Crystal record: HfAu2Ga (Fm-3m)

This crystal was built from HfAu2In (Fm-3m) by replacing In by Ga.

How was it computed?
VASP relaxed the cell in PBEsol, with PBE PAW potentials (Ga_d, Hf_pv, Au), a 450 eV cutoff, Gaussian smearing of 0.1 eV. That geometry also served for r2SCAN (VASP). A copy was also relaxed with the machine-learned potential PET-OMAD-S and LDA (ABINIT).

Computing times, on virtual CPUs of a shared Intel Xeon server
Method | k-points | One run
PBEsol (VASP) | 10×10×10 | not given
LDA (ABINIT) | 10×10×10 | 2 min on 4 CPUs
r2SCAN (VASP) | 10×10×10 | not given
PET-OMAD-S | n/a | under 1 s on 1 CPU
One run is the wall time to compute the 4-atom cell from scratch, at fixed geometry with those k-points, plus any analysis of its bands, orbitals and charges, which differs between methods.

The Fermi velocity is from interpolated bands, which at times puts it 10 to 20% too low. The density of states is a broadened average over interpolated bands, and can be 20% or more from the value at the Fermi level itself.

Where are the atoms?
The crystal is cubic (Fm-3m). Its primitive cell in POSCAR format:
HfAu2Ga
1.0
0 3.2701 3.2701
3.2701 0 3.2701
3.2701 3.2701 0
Ga Hf Au
1 1 2
Direct
0.5 0.5 0.5
0 0 0
0.25 0.25 0.25
0.75 0.75 0.75

What does the calculation predict?
Property | Method and value
Formation energy (eV/atom) | PBEsol gives −0.437, PET-OMAD-S gives −0.435, LDA gives −0.462
Volume per atom (Å³) | PBEsol gives 17.48, PET-OMAD-S gives 17.51, LDA gives 16.96
Density of states at E_F (states/eV per atom) | PBEsol gives 0.35, r2SCAN gives 0.31, LDA gives 0.34
Highest phonon at Γ (cm⁻¹) | PBEsol gives 121, PET-OMAD-S gives 120, LDA gives 122
Mean Fermi velocity (10⁵ m/s) | PBEsol gives 8.0, r2SCAN gives 8.7, LDA gives 8.0

It has no band gap in PBEsol.

What is known of its stability?
At 0 K, PBEsol finds almost no stiffness against one strain, though LDA finds no imaginary vibration at the zone centre.